Relaxed structures: La4Ni4Ge2AsP

A uniaxial stress strained La4Ni4Ge2AsP along [010]. Positive strain is tensile. Indices refer to the conventional cell of the ordered crystal (Imm2). On the hexagonal axes of the simpler crystal in which P and As aren't told apart, [010] is of the type <0001>. The atoms and the rest of the lattice relaxed, so that the only stress is the imposed one.

La4Ni4Ge2AsP (Imm2), +0.8% uniaxial strain along [010], relaxed in r2SCAN (VASP):
{"group": "Imm2", "cell": {"a": 4.097, "b": 16.937, "c": 7.125}, "sites": [["As", "2a", 0, 0, 0.6657], ["Ge", "4d", 0, 0.2509, 0.3325], ["La", "4d", 0, 0.1219, 0.0028], ["La", "4d", 0, 0.3763, 0.9971], ["Ni", "2a", 0, 0, 0.3226], ["Ni", "2b", 0, 0.5, 0.3473], ["Ni", "4d", 0, 0.2495, 0.6656], ["P", "2b", 0, 0.5, 0.6684]]}

La4Ni4Ge2AsP (Imm2), +0.8% uniaxial strain along [010], relaxed in PBEsol (Quantum ESPRESSO):
{"group": "Imm2", "cell": {"a": 4.059, "b": 16.692, "c": 7.071}, "sites": [["As", "2a", 0, 0, 0.6655], ["Ge", "4d", 0, 0.2511, 0.3324], ["La", "4d", 0, 0.1218, 0.0031], ["La", "4d", 0, 0.3764, 0.9968], ["Ni", "2a", 0, 0, 0.3232], ["Ni", "2b", 0, 0.5, 0.3475], ["Ni", "4d", 0, 0.2494, 0.6651], ["P", "2b", 0, 0.5, 0.669]]}

La4Ni4Ge2AsP (Imm2), +1.6% uniaxial strain along [010], relaxed in r2SCAN (VASP):
{"group": "Imm2", "cell": {"a": 4.089, "b": 17.071, "c": 7.109}, "sites": [["As", "2a", 0, 0, 0.3343], ["Ge", "4d", 0, 0.2509, 0.6674], ["La", "4d", 0, 0.1219, 0.9973], ["La", "4d", 0, 0.3763, 0.0028], ["Ni", "2a", 0, 0, 0.6776], ["Ni", "2b", 0, 0.5, 0.6528], ["Ni", "4d", 0, 0.2495, 0.3344], ["P", "2b", 0, 0.5, 0.3315]]}

La4Ni4Ge2AsP (Imm2), +1.6% uniaxial strain along [010], relaxed in PBEsol (Quantum ESPRESSO):
{"group": "Imm2", "cell": {"a": 4.051, "b": 16.825, "c": 7.056}, "sites": [["As", "2a", 0, 0, 0.3345], ["Ge", "4d", 0, 0.2511, 0.6676], ["La", "4d", 0, 0.1218, 0.997], ["La", "4d", 0, 0.3763, 0.0031], ["Ni", "2a", 0, 0, 0.677], ["Ni", "2b", 0, 0.5, 0.6524], ["Ni", "4d", 0, 0.2494, 0.3349], ["P", "2b", 0, 0.5, 0.331]]}

La4Ni4Ge2AsP (Imm2), +2.4% uniaxial strain along [010], relaxed in r2SCAN (VASP):
{"group": "Imm2", "cell": {"a": 4.083, "b": 17.205, "c": 7.092}, "sites": [["As", "2a", 0, 0, 0.3343], ["Ge", "4d", 0, 0.2509, 0.6674], ["La", "4d", 0, 0.122, 0.9973], ["La", "4d", 0, 0.3763, 0.0028], ["Ni", "2a", 0, 0, 0.6778], ["Ni", "2b", 0, 0.5, 0.6529], ["Ni", "4d", 0, 0.2496, 0.3342], ["P", "2b", 0, 0.5, 0.3315]]}

La4Ni4Ge2AsP (Imm2), +2.4% uniaxial strain along [010], relaxed in PBEsol (Quantum ESPRESSO):
{"group": "Imm2", "cell": {"a": 4.043, "b": 16.957, "c": 7.042}, "sites": [["As", "2a", 0, 0, 0.3345], ["Ge", "4d", 0, 0.251, 0.6676], ["La", "4d", 0, 0.1218, 0.9971], ["La", "4d", 0, 0.3763, 0.003], ["Ni", "2a", 0, 0, 0.6771], ["Ni", "2b", 0, 0.5, 0.6524], ["Ni", "4d", 0, 0.2495, 0.3348], ["P", "2b", 0, 0.5, 0.3309]]}

La4Ni4Ge2AsP (Imm2), +2.4% uniaxial strain along [010], other dimensions held, relaxed in r2SCAN (VASP):
{"group": "Imm2", "cell": {"a": 4.105, "b": 17.205, "c": 7.141}, "sites": [["As", "2a", 0, 0, 0.3342], ["Ge", "4d", 0, 0.2509, 0.6675], ["La", "4d", 0, 0.1218, 0.9973], ["La", "4d", 0, 0.3763, 0.0028], ["Ni", "2a", 0, 0, 0.6778], ["Ni", "2b", 0, 0.5, 0.6523], ["Ni", "4d", 0, 0.2496, 0.3345], ["P", "2b", 0, 0.5, 0.3315]]}

La4Ni4Ge2AsP (Imm2), +2.4% uniaxial strain along [010], other dimensions held, relaxed in PBEsol (Quantum ESPRESSO):
{"group": "Imm2", "cell": {"a": 4.067, "b": 16.957, "c": 7.086}, "sites": [["As", "2a", 0, 0, 0.3344], ["Ge", "4d", 0, 0.251, 0.6676], ["La", "4d", 0, 0.1217, 0.997], ["La", "4d", 0, 0.3764, 0.0031], ["Ni", "2a", 0, 0, 0.6771], ["Ni", "2b", 0, 0.5, 0.6522], ["Ni", "4d", 0, 0.2495, 0.3349], ["P", "2b", 0, 0.5, 0.331]]}
